Monoclinic Al6AsP5 from first principles

Al6AsP5 was modelled from AlN (F-43m) by replacing N by P, then replacing 16.7% of the P by As in an ordered pattern.

How was it computed?
VASP relaxed the cell in PBEsol, with PBE PAW potentials (Al, P, As), a 370 eV cutoff, Gaussian smearing of 0.02 eV. That geometry also served for the hybrid PBE0@PBE (GPAW). A copy was also relaxed with the machine-learned potential PET-OMat-S.

Computing times, on virtual CPUs of a shared server
Method | k-points | One run
PBEsol (VASP) | 4×4×4 | not given
PBE0@PBE (GPAW) | 3×3×2 | 71 s on 2 CPUs
PET-OMat-S | n/a | under 1 s on 1 CPU
One run is the wall time to compute the 12-atom cell from scratch, at fixed geometry with those k-points, plus any analysis of its bands, orbitals and charges, which differs between methods.

The PBE0@PBE k-mesh misses a band edge, which was reached by a step of 0.33 eV along the PBEsol bands. The formation energy's elemental references include orthorhombic P.

Where are the atoms?
data_Al6AsP5
_symmetry_space_group_name_H-M 'Cm'
_symmetry_Int_Tables_number 8
_cell_length_a 6.741
_cell_length_b 11.678
_cell_length_c 6.741
_cell_angle_alpha 90
_cell_angle_beta 109.45
_cell_angle_gamma 90
loop_
_atom_site_label
_atom_site_fract_x
_atom_site_fract_y
_atom_site_fract_z
As1 0.1248 0 0.3752
P1 0.1253 0.1679 0.8752
P2 0.125 0.3338 0.3744
P3 0.6247 0 0.8754
Al1 0.9975 0 0.9915
Al2 0.4971 0.3288 0.5023
Al3 0 0.3335 0.0004
Al4 0.5082 0 0.503

What is known of its stability?
At 0 K, PET-OMat-S finds no imaginary vibration at the zone centre.

What does the calculation predict?
Method | Band gap (eV) | Formation energy (eV/atom) | Volume per atom (Å³) | Bulk modulus (GPa)
PBEsol | 1.40 | −0.549 | 20.85 | n/a
PBE0@PBE | 2.86 | n/a | n/a | n/a
PET-OMat-S | n/a | −0.602 | 21.29 | 80

In PBEsol the gap is indirect; the valence edge is mainly P p and As p; the conduction edge is mainly Al p and P s.